RbIrS2 (P-3m1)

This crystal was built from NaIrS2 (P-3m1) by replacing Na by Rb.

We optimised the atoms and lattice with plane-wave HSE06 in our DFT code, keeping the symmetry. We then ran RPA@r2SCAN (VASP) on the result. For comparison we relaxed it with r2SCAN (our DFT code) and the machine-learned potential MACE-MPA-0+D3(BJ).

Computing times, on virtual CPUs of a shared AMD EPYC server
Method | k-points | One run
HSE06 (our DFT code) | 9×9×5 | 38 s on 2 CPUs
r2SCAN (our DFT code) | 9×9×5 | 18 s on 1 CPU
TM (VASP) | 9×9×5 | not given
r2SCAN+D3(BJ) (our DFT code) | 9×9×5 | 11 s on 1 CPU
HISS (our DFT code) | 5×5×3 | 20 s on 1 CPU
G0W0@HSE06 (VASP) | 5×5×3 | not given
evGW0@PBEsol (VASP) | 5×5×3 | not given
RPA@r2SCAN (VASP) | n/a | not given
MACE-MPA-0+D3(BJ) | n/a | under 1 s on 1 CPU
One run is the wall time to compute the 4-atom cell from scratch, at fixed geometry with those k-points, plus any analysis of its bands, orbitals and charges, which differs between methods. Semilocal runs correct the energies, forces and stresses of HISS (our DFT code) for a coarse k-mesh, and a single run's time leaves them out. The RPA's time for a cell covers about twenty starts of its program, on the primitive cell and several k-meshes, which count as one run.

Spin-orbit coupling is left out of the properties listed below, though the crystal holds Ir. The formation energy's elemental references include the S8 molecule. The RPA's numerical error is about 5 meV per atom in a crystal with a clear gap and 15 in one without, or at times three times that, so it doesn't resolve smaller differences.

Trigonal, P-3m1 (No. 164), with a = 3.692 Å, c = 7.213 Å
Rb 1a (0, 0, 0)
S 2d (1/3, 2/3, 0.345)
Ir 1b (0, 0, 1/2)

Property | HSE06 | r2SCAN | RPA@r2SCAN | MACE-MPA-0+D3(BJ)
Band gap (eV) | 2.37 | 1.57 | n/a | n/a
Formation energy (eV/atom) | −0.831 | −0.844 | −0.859 | −0.764
Volume per atom (Å³) | 21.29 | 21.45 | n/a | 21.17
Bulk modulus (GPa) | 78 | 78 | n/a | 79
Harmonic-mean electron mass (m_e) | n/a | 0.447 | n/a | n/a
Harmonic-mean hole mass (m_e) | n/a | 0.95 | n/a | n/a
Shear modulus (GPa) | 44 | 43 | n/a | 44
Debye temperature from elasticity (K) | 305 | 303 | n/a | 306

In HSE06 the gap is indirect. The self-consistent evGW0@PBEsol in the program VASP gives a band gap of 2.09 eV. The hybrid HISS in our DFT code disagrees on the band gap, giving 2.99 eV.

At 0 K, PBEsol in the program VASP finds no imaginary vibration at the zone centre.